Relaxed structures: AuPt

Films of AuPt with (110) faces were cut to different thicknesses. Each has the bulk's composition, and bare surfaces. The in-plane lattice was held at the bulk's, and all atoms relaxed.

The (110) surface of AuPt (P4/mmm), 5.9 Å film, relaxed in PBEsol (GPAW):
6
Lattice="4.0905 0 0 0 3.9709 0 0 0 16.9584" pbc="T T F"
Au 0 1.985 6.417
Pt 2.045 0 6.614
Au 0 0 8.479
Pt 2.045 1.985 8.479
Pt 2.045 0 10.344
Au 0 1.985 10.542

The (110) surface of AuPt (P4/mmm), 7.9 Å film, relaxed in PBEsol (GPAW):
8
Lattice="4.0905 0 0 0 3.9709 0 0 0 18.9375" pbc="T T F"
Au 0 1.985 6.417
Pt 2.045 0 6.611
Au 0 0 8.469
Pt 2.045 1.985 8.488
Pt 2.045 0 10.449
Au 0 1.985 10.468
Pt 2.045 1.985 12.327
Au 0 0 12.521

The (110) surface of AuPt (P4/mmm), 9.9 Å film, relaxed in PBEsol (GPAW):
10
Lattice="4.0905 0 0 0 3.9709 0 0 0 20.9167" pbc="T T F"
Au 0 1.985 6.417
Pt 2.045 0 6.597
Au 0 0 8.47
Pt 2.045 1.985 8.493
Pt 2.045 0 10.458
Au 0 1.985 10.458
Au 0 0 12.447
Pt 2.045 1.985 12.424
Pt 2.045 0 14.32
Au 0 1.985 14.499

The (110) surface of AuPt (P4/mmm), 11.9 Å film, relaxed in PBEsol (GPAW):
12
Lattice="4.0905 0 0 0 3.9709 0 0 0 22.8959" pbc="T T F"
Au 0 1.985 6.408
Pt 2.045 0 6.596
Au 0 0 8.469
Pt 2.045 1.985 8.466
Pt 2.045 0 10.455
Au 0 1.985 10.456
Au 0 0 12.44
Pt 2.045 1.985 12.441
Pt 2.045 0 14.43
Au 0 1.985 14.427
Pt 2.045 1.985 16.3
Au 0 0 16.488
